Computed properties of Hf2TiAl (Fm-3m)

This crystal was derived from Zr2TiAl (Fm-3m) by replacing Zr by Hf.

Our DFT code relaxed the cell in PBEsol, with our DFT code's soft PAW datasets, plane waves to 420 eV, Gaussian smearing of 0.1 eV. A copy was also relaxed with the hybrid HSE06 (our DFT code), the machine-learned potential PET-OMat-S and r2SCAN (our DFT code).

Computing times, on virtual CPUs of a shared Intel Xeon server
Method | k-points | One run
PBEsol (our DFT code) | 10×10×10 | 40 s on 1 CPU
r2SCAN (our DFT code) | 10×10×10 | 41 s on 1 CPU
SCAN+rVV10 (VASP) | 10×10×10 | not given
MN12-SX (VASP) | 8×8×8 | not given
HSE06 (our DFT code) | 8×8×8 | 45 s on 8 CPUs
PET-OMat-S | n/a | under 1 s on 1 CPU
PBEsol+DMFT (w2dynamics) | 16×16×16 | not given
One run is the wall time to compute the 4-atom cell from scratch, at fixed geometry with those k-points, plus any analysis of its bands, orbitals and charges, which differs between methods. MN12-SX (VASP) takes its exact exchange from every second k-point along each axis. DMFT's k-points and times are for primitive cells, which can have fewer atoms, and one run covers its bands and all the iterations of its loop.

The Fermi velocity is from interpolated bands, which at times puts it 10 to 20% too low. HSE06 tends to make a metal's bands too wide and its moments too large, so a GGA is often nearer to measurement. The density of states is a broadened average over interpolated bands, and can be 20% or more from the value at the Fermi level itself. The spins were started parallel, and another order may lie lower.

data_Hf2TiAl
_symmetry_space_group_name_H-M 'Fm-3m'
_symmetry_Int_Tables_number 225
_cell_length_a 6.693
_cell_length_b 6.693
_cell_length_c 6.693
_cell_angle_alpha 90
_cell_angle_beta 90
_cell_angle_gamma 90
loop_
_atom_site_label
_atom_site_fract_x
_atom_site_fract_y
_atom_site_fract_z
Al1 0 0 0.5
Ti1 0 0 0
Hf1 0.25 0.25 0.25

At 0 K, PBEsol finds no imaginary vibration at the zone centre.

Property | Method and value
Formation energy (eV/atom) | PBEsol gives −0.104, PET-OMat-S gives −0.098
Spin moment per atom (μB) | PBEsol gives 0.40, HSE06 gives 0.66, r2SCAN gives 0.61
Volume per atom (Å³) | PBEsol gives 18.74, PET-OMat-S gives 19.34
Bulk modulus (GPa) | PBEsol gives 112, PET-OMat-S gives 102
Density of states at E_F (states/eV per atom) | PBEsol gives 1.25, HSE06 gives 0.59, r2SCAN gives 0.79
Shear modulus (GPa) | PBEsol gives 27, PET-OMat-S gives 27
Highest phonon at Γ (cm⁻¹) | PBEsol gives 273, PET-OMat-S gives 262
Mean Fermi velocity (10⁵ m/s) | PBEsol gives 2.2, r2SCAN gives 3.2

It has no band gap in PBEsol, and the states at the Fermi level are mainly Hf d and Ti d. It has none in MN12-SX or HSE06 either. LDA in the program VASP disagrees on the spin moment per atom, giving 0.21 μB. Dynamical mean-field theory (PBEsol+DMFT in w2dynamics; U = 3.7 eV and J = 0.57 eV on Ti d) describes the paramagnet at 600 K. Such results depend on U and J. The paramagnet is a metal whose quasiparticles are damped, so its mass enhancement is rough. It has a mass enhancement of 2.0 and unscreened d moments of up to 1.1 μB.